Relaxed structures: TiTaW2

In TiTaW2, every Ti atom was replaced by Nb, Mo or Ag. Each began in the structure of TiTaW2, and the atoms and the lattice relaxed within its symmetry.

TiTaW2 (Cmm2), relaxed in PBEsol (VASP):
{"group": "Cmm2", "cell": {"a": 3.176, "b": 4.537, "c": 9.01}, "sites": [["Ta", "2b", 0, 0.5, 0.7534], ["Ti", "2a", 0, 0, 0.4924], ["W", "2a", 0, 0, 0.0065], ["W", "2b", 0, 0.5, 0.2477]]}

TiTaW2 (Cmm2), relaxed in r2SCAN (VASP):
{"group": "Cmm2", "cell": {"a": 3.203, "b": 4.566, "c": 9.083}, "sites": [["Ta", "2b", 0, 0.5, 0.7542], ["Ti", "2a", 0, 0, 0.4923], ["W", "2a", 0, 0, 0.0069], ["W", "2b", 0, 0.5, 0.2466]]}

NbTaW2 (Cmm2), relaxed in PBE (SIESTA):
{"group": "Cmm2", "cell": {"a": 3.235, "b": 4.611, "c": 9.173}, "sites": [["Nb", "2a", 0, 0, 0.494], ["Ta", "2b", 0, 0.5, 0.7563], ["W", "2a", 0, 0, 0.0056], ["W", "2b", 0, 0.5, 0.2441]]}

MoTaW2 (Cmm2), relaxed in PBE (SIESTA):
{"group": "Cmm2", "cell": {"a": 3.206, "b": 4.565, "c": 9.05}, "sites": [["Mo", "2a", 0, 0, 0.4951], ["Ta", "2b", 0, 0.5, 0.7489], ["W", "2a", 0, 0, 0.0051], ["W", "2b", 0, 0.5, 0.251]]}

AgTaW2 (Cmm2), relaxed in PBEsol (VASP):
{"group": "Cmm2", "cell": {"a": 3.2, "b": 4.443, "c": 9.202}, "sites": [["Ag", "2a", 0, 0, 0.4973], ["Ta", "2b", 0, 0.5, 0.756], ["W", "2a", 0, 0, 0.0048], ["W", "2b", 0, 0.5, 0.2419]]}

AgTaW2 (Cmm2), relaxed in PBE (GPAW):
{"group": "Cmm2", "cell": {"a": 3.224, "b": 4.505, "c": 9.328}, "sites": [["Ag", "2a", 0, 0, 0.4972], ["Ta", "2b", 0, 0.5, 0.7577], ["W", "2a", 0, 0, 0.0051], ["W", "2b", 0, 0.5, 0.24]]}

AgTaW2 (Cmm2), relaxed in r2SCAN (VASP):
{"group": "Cmm2", "cell": {"a": 3.208, "b": 4.477, "c": 9.306}, "sites": [["Ag", "2a", 0, 0, 0.4972], ["Ta", "2b", 0, 0.5, 0.7571], ["W", "2a", 0, 0, 0.0051], ["W", "2b", 0, 0.5, 0.2407]]}

MoTaW2 (Cmm2), held on the lattice of TiTaW2, relaxed in PBEsol (VASP):
{"group": "Cmm2", "cell": {"a": 3.176, "b": 4.537, "c": 9.01}, "sites": [["Mo", "2a", 0, 0, 0.4948], ["Ta", "2b", 0, 0.5, 0.7489], ["W", "2a", 0, 0, 0.0053], ["W", "2b", 0, 0.5, 0.2509]]}

MoTaW2 (Cmm2), held on the lattice of TiTaW2, relaxed in PBE (SIESTA):
{"group": "Cmm2", "cell": {"a": 3.214, "b": 4.59, "c": 9.131}, "sites": [["Mo", "2a", 0, 0, 0.4948], ["Ta", "2b", 0, 0.5, 0.749], ["W", "2a", 0, 0, 0.0054], ["W", "2b", 0, 0.5, 0.2509]]}
